AgIn2Ga (Cm)

This crystal was modelled from AgIn2Sn (Cm; itself made from In by substitution) by replacing Sn by Ga.

How was it computed?
Structure relaxed by PBEsol in our DFT code. Relaxed separately: the machine-learned potential PET-OMAD-S.

Computing times, on virtual CPUs of a shared AMD EPYC server
Method | k-points | One run
PBEsol (our DFT code) | 13×13×4 | 63 s on 1 CPU
HSE06 (our DFT code) | 11×11×3 | 77 s on 4 CPUs
HISS (our DFT code) | 11×11×3 | 2.2 min on 4 CPUs
PET-OMAD-S | n/a | under 1 s on 1 CPU
One run is the wall time to compute the 4-atom cell from scratch, at fixed geometry with those k-points, plus any analysis of its bands, orbitals and charges, which differs between methods.

A machine-learned potential finds that this structure, once disturbed, distorts and gains at least 14 meV per atom. The relaxed crystal lies within 0.1 Å of the higher symmetry R3m. In a test of crystals so near a higher symmetry, about one in twenty had stopped over 1 meV per atom short of its minimum. The plasma energy is the unscreened one, from the bands' slopes on the Fermi surface, which was sampled on a fine grid of its own, and not on the k-mesh. It is not the plasmon's energy, which is shifted by transitions between bands. Among metals that have been measured, Drude fits to optical data mostly come within 10% of such values for simple and noble metals. They are up to about 40% lower for transition metals and their compounds, and lower still for strongly correlated ones. The mean over directions is a root mean square. The product ρλ of resistivity and mean free path follows from the Fermi surface alone, which was sampled on a fine grid of its own, and not on the k-mesh. It assumes one mean free path λ for all electrons, and gives neither ρ nor λ by itself. The smaller it is, the less resistivity a thin film's or wire's surfaces add. As a guide to real films it is rough: among metals that have been measured, fits to resistivity against thickness match it for some, and are larger for most, at times tenfold. The mean over directions is a harmonic one.

Where are the atoms?
The crystal is monoclinic (Cm). Its primitive cell in fractional coordinates:
a, b, c = 3.33, 3.33, 8.972 Å; α, β, γ = 100.8°, 100.8°, 60.18°
Ag 0.0055 0.0055 0.0169
In 0.4946 0.4946 0.4835
In 0.2555 0.2555 0.7685
Ga 0.7443 0.7443 0.2311

What does the calculation predict?
Formation energy (eV/atom): PBEsol gives 0.029, PET-OMAD-S gives 0.036
Volume per atom (Å³): PBEsol gives 21.07, PET-OMAD-S gives 21.10
Drude plasma energy (mean over directions), in eV: PBEsol gives 8.01
Resistivity times mean free path, ρλ (mean over directions), in 10⁻¹⁶ Ω m²: PBEsol gives 9.62

It has no band gap in PBEsol. It has none in HSE06 or HISS either. BEEF-vdW in the program VASP disagrees on the volume per atom, giving 23.65 Å³. r2SCAN in our DFT code has no result, as its relaxation didn't settle in 14 steps.

What is known of its stability?
At 0 K, PBEsol finds no imaginary vibration at the zone centre, though PET-OMAD-S finds it unstable, with imaginary vibration in a supercell of 64 atoms (down to 46i cm⁻¹). In PBEsol it is unstable against its elements.